Monoclinic HgClI from first principles

This crystal was modelled from CdClI (P21/m) by replacing Cd by Hg.

The geometry is from rev-vdW-DF2 (VASP, 500 eV cutoff) under symmetry constraints. Single-point runs followed with the hybrid HSE06 (VASP). Values from r2SCAN+rVV10 (VASP) follow a separate relaxation.

Computing times, on virtual CPUs of a shared Intel Xeon server
Method | k-points | One run
rev-vdW-DF2 (VASP) | 6×10×6 | 2.2 min on 4 CPUs
r2SCAN+rVV10 (VASP) | 6×10×6 | 2.4 min on 8 CPUs
r2SCAN-L (VASP) | 6×10×6 | 5 min on 6 CPUs
r2SCAN50 (VASP) | 3×5×3 | 3.1 min on 16 CPUs
HSE06 (VASP) | 3×5×3 | 3.6 min on 16 CPUs
HSE06+BSE (VASP) | 5×8×5 | 63 min on 16 CPUs
One run is the wall time to compute the 6-atom cell from scratch, at fixed geometry with those k-points, plus any analysis of its bands, orbitals and charges, which differs between methods. The time of a method with +BSE in its name includes its semilocal bands and screening, but not the run whose gap it borrows.

Spin-orbit coupling is left out of the properties listed below, though the crystal holds Hg and I. The formation energy's elemental references include the I2 molecule.

The crystal is monoclinic (P21/m). Its primitive cell in JSON:
{"lattice_angstrom": [[6.9212, 0.0, 0.4746], [0.0, -4.518, 0.0], [-1.1291, 0.0, -6.6734]], "species": ["Cl", "Cl", "Hg", "Hg", "I", "I"], "fractional": [[0.9255, 0.75, 0.2754], [0.0745, 0.25, 0.7246], [0.2505, 0.75, 0.5094], [0.7495, 0.25, 0.4906], [0.5986, 0.75, 0.783], [0.4014, 0.25, 0.217]]}

At 0 K, rev-vdW-DF2 finds no imaginary vibration at the zone centre.

Property | rev-vdW-DF2 | HSE06 | r2SCAN+rVV10
Band gap (eV) | 1.56 | 2.69 | 2.20
Formation energy (eV/atom) | −0.621 | n/a | −0.693
Volume per atom (Å³) | 34.38 | n/a | 34.60
Bulk modulus (GPa) | 11 | n/a | 11

In rev-vdW-DF2 the gap is indirect; the valence edge is mainly I p. r2SCAN50 typically makes a semiconductor's gap 2.2 eV too wide. The hybrid r2SCAN50 in the program VASP disagrees on the band gap, giving 5.18 eV. Local-orbital LDA in the program SIESTA has no result, as it relaxes the crystal to another structure. Excitons were added by the Bethe-Salpeter equation (HSE06+BSE, in VASP), on r2SCAN bands moved rigidly to the gap of HSE06. In tests, such excitons' binding energies lay 10 to 90% above those of published calculations. The ions are held still. In a polar crystal their screening weakens the real binding, at times severalfold if it is well under 1 eV. In HSE06+BSE, the lowest direct exciton's binding energy is 0.56 eV. The binding energy counts from the smallest direct gap, and that exciton is dark or weak.